Relaxed structures: Ni2Cl3Br

Sheets with different numbers of (001) layers were taken from layered Ni2Cl3Br, stacked as in the bulk. Indices refer to the conventional cell of the ordered crystal (C2/m). On the hexagonal axes of the simpler crystal in which Cl and Br aren't told apart, (001) is of the type {0001}. Each sheet stands free in vacuum, and its atoms and in-plane lattice relaxed.

Ni2Cl3Br (C2/m), spin-polarized, relaxed in LDA (SIESTA):
{"group": "C2/m", "cell": {"a": 11.848, "b": 6.849, "c": 5.971, "beta": 107.07}, "sites": [["Br", "4i", 0.129, 0, 0.7418], ["Cl", "4i", 0.1346, 0.5, 0.7776], ["Cl", "8j", 0.1164, 0.2493, 0.2203], ["Ni", "2a", 0, 0, 0], ["Ni", "2b", 0, 0.5, 0], ["Ni", "4e", 0.25, 0.25, 0]]}

A sheet of Ni2Cl3Br (C2/m), 1 layer, spin-polarized, relaxed in LDA (SIESTA):
12
Lattice="6.8313 -0.0029 0 -3.4131 5.9175 0 0 0 15.9675" pbc="T T F"
Br -1.706 4.931 6.489
Cl -0.009 1.966 6.724
Cl 3.426 1.965 6.724
Cl 1.71 4.94 6.724
Ni 0 0 7.984
Ni 3.416 -0.001 7.984
Ni -1.707 2.959 7.984
Ni 1.709 2.957 7.984
Cl 1.708 0.974 9.243
Cl -0.008 3.95 9.243
Cl 3.427 3.948 9.243
Br 5.124 0.984 9.479

A sheet of Ni2Cl3Br (C2/m), 2 layers, spin-polarized, relaxed in LDA (SIESTA):
24
Lattice="6.8363 -0.0021 0 -3.4149 5.9223 0 0 0 21.7939" pbc="T T F"
Br -1.704 4.934 6.548
Cl -0.003 1.968 6.785
Cl 3.429 1.967 6.782
Cl 1.715 4.94 6.785
Ni -1.704 2.963 8.04
Ni 1.713 2.959 8.048
Ni -3.411 5.92 8.043
Ni 0.003 5.917 8.04
Cl 1.715 0.974 9.304
Cl 3.433 3.948 9.304
Cl -0.005 3.952 9.312
Br 5.123 0.988 9.516
Br -3.28 5.844 12.278
Cl -1.591 2.885 12.49
Cl 1.848 2.881 12.482
Cl 0.128 5.858 12.49
Ni 0.13 3.874 13.746
Ni 1.839 0.915 13.753
Ni 5.254 0.912 13.751
Ni 3.546 3.869 13.753
Cl 0.128 1.892 15.009
Cl -1.587 4.866 15.012
Cl 1.846 4.865 15.009
Br 3.547 1.899 15.246
